Relaxed structures: Ba2CaSeO6

In Ba2CaSeO6, one Ca atom in 4 was replaced by Sb or La. All runs used one cell of 40 atoms, in which the atoms and the lattice relaxed.

Ba2CaSeO6 (Fm-3m), relaxed in r2SCAN+rVV10:
{"group": "Fm-3m", "cell": {"a": 8.171}, "sites": [["Ba", "8c", 0.25, 0.25, 0.25], ["Ca", "4a", 0, 0, 0], ["O", "24e", 0, 0, 0.2781], ["Se", "4b", 0, 0, 0.5]]}

Ba2CaSeO6 (Fm-3m), relaxed in PBE0:
{"group": "Fm-3m", "cell": {"a": 8.182}, "sites": [["Ba", "8c", 0.25, 0.25, 0.25], ["Ca", "4a", 0, 0, 0], ["O", "24e", 0, 0, 0.2797], ["Se", "4b", 0, 0, 0.5]]}

Sb substituting for Ca in Ba2CaSeO6 (Fm-3m), 1 in 4, spin-polarized, relaxed in r2SCAN:
{"group": "R3m", "cell": {"a": 11.69, "c": 14.321}, "sites": [["Ba", "3a", 0, 0, 0.2494], ["Ba", "3a", 0, 0, 0.7462], ["Ba", "9b", 0.0024, 0.5012, 0.2485], ["Ba", "9b", 0.1673, 0.3346, 0.0827], ["Ca", "9b", 0.1668, 0.3337, 0.3329], ["O", "9b", 0.0734, 0.1469, 0.4254], ["O", "9b", 0.0848, 0.1697, 0.9167], ["O", "9b", 0.147, 0.0735, 0.5724], ["O", "9b", 0.1868, 0.0934, 0.0934], ["O", "18c", 0.0157, 0.2555, 0.7599], ["O", "18c", 0.0905, 0.4051, 0.9093], ["Sb", "3a", 0, 0, 0.9909], ["Se", "3a", 0, 0, 0.4987], ["Se", "9b", 0.1678, 0.3357, 0.8315]]}

Sb substituting for Ca in Ba2CaSeO6 (Fm-3m), 1 in 4, spin-polarized, relaxed in PBEsol:
{"group": "R3m", "cell": {"a": 11.6, "c": 14.209}, "sites": [["Ba", "3a", 0, 0, 0.2509], ["Ba", "3a", 0, 0, 0.7475], ["Ba", "9b", 0.0023, 0.5012, 0.2491], ["Ba", "9b", 0.1676, 0.3352, 0.0835], ["Ca", "9b", 0.1667, 0.3335, 0.3333], ["O", "9b", 0.074, 0.1481, 0.4256], ["O", "9b", 0.0866, 0.1733, 0.9144], ["O", "9b", 0.1481, 0.0741, 0.5738], ["O", "9b", 0.1805, 0.0902, 0.0908], ["O", "18c", 0.0155, 0.2568, 0.7588], ["O", "18c", 0.0907, 0.4074, 0.9093], ["Sb", "3a", 0, 0, 0.9957], ["Se", "3a", 0, 0, 0.4996], ["Se", "9b", 0.1674, 0.3349, 0.8325]]}

Sb substituting for Ca in Ba2CaSeO6 (Fm-3m), 1 in 4, spin-polarized, relaxed in r2SCAN+rVV10:
{"group": "R3m", "cell": {"a": 11.638, "c": 14.254}, "sites": [["Ba", "3a", 0, 0, 0.2497], ["Ba", "3a", 0, 0, 0.7466], ["Ba", "9b", 0.0025, 0.5012, 0.2487], ["Ba", "9b", 0.1674, 0.3348, 0.083], ["Ca", "9b", 0.1668, 0.3336, 0.333], ["O", "9b", 0.0736, 0.1472, 0.4254], ["O", "9b", 0.0852, 0.1705, 0.916], ["O", "9b", 0.1473, 0.0737, 0.5727], ["O", "9b", 0.1855, 0.0927, 0.0928], ["O", "18c", 0.0155, 0.2557, 0.7596], ["O", "18c", 0.0905, 0.4057, 0.9093], ["Sb", "3a", 0, 0, 0.9921], ["Se", "3a", 0, 0, 0.4989], ["Se", "9b", 0.1677, 0.3354, 0.8317]]}

La substituting for Ca in Ba2CaSeO6 (Fm-3m), 1 in 4, relaxed in r2SCAN:
{"group": "Pm-3m", "cell": {"a": 8.295}, "sites": [["Ba", "8g", 0.2566, 0.2566, 0.2566], ["Ca", "3c", 0, 0.5, 0.5], ["La", "1a", 0, 0, 0], ["O", "6e", 0, 0, 0.2804], ["O", "6f", 0.2667, 0.5, 0.5], ["O", "12h", 0, 0.219, 0.5], ["Se", "1b", 0.5, 0.5, 0.5], ["Se", "3d", 0, 0, 0.5]]}

La substituting for Ca in Ba2CaSeO6 (Fm-3m), 1 in 4, relaxed in PBEsol:
{"group": "Pm-3m", "cell": {"a": 8.249}, "sites": [["Ba", "8g", 0.2567, 0.2567, 0.2567], ["Ca", "3c", 0, 0.5, 0.5], ["La", "1a", 0, 0, 0], ["O", "6e", 0, 0, 0.2789], ["O", "6f", 0.266, 0.5, 0.5], ["O", "12h", 0, 0.2207, 0.5], ["Se", "1b", 0.5, 0.5, 0.5], ["Se", "3d", 0, 0, 0.5]]}

La substituting for Ca in Ba2CaSeO6 (Fm-3m), 1 in 4, relaxed in r2SCAN+rVV10:
{"group": "Pm-3m", "cell": {"a": 8.264}, "sites": [["Ba", "8g", 0.2565, 0.2565, 0.2565], ["Ca", "3c", 0, 0.5, 0.5], ["La", "1a", 0, 0, 0], ["O", "6e", 0, 0, 0.2803], ["O", "6f", 0.2665, 0.5, 0.5], ["O", "12h", 0, 0.2195, 0.5], ["Se", "1b", 0.5, 0.5, 0.5], ["Se", "3d", 0, 0, 0.5]]}

La substituting for Ca in Ba2CaSeO6 (Fm-3m), 1 in 4, relaxed in HSE06:
{"group": "Pm-3m", "cell": {"a": 8.274}, "sites": [["Ba", "8g", 0.2567, 0.2567, 0.2567], ["Ca", "3c", 0, 0.5, 0.5], ["La", "1a", 0, 0, 0], ["O", "6e", 0, 0, 0.2811], ["O", "6f", 0.2679, 0.5, 0.5], ["O", "12h", 0, 0.2176, 0.5], ["Se", "1b", 0.5, 0.5, 0.5], ["Se", "3d", 0, 0, 0.5]]}
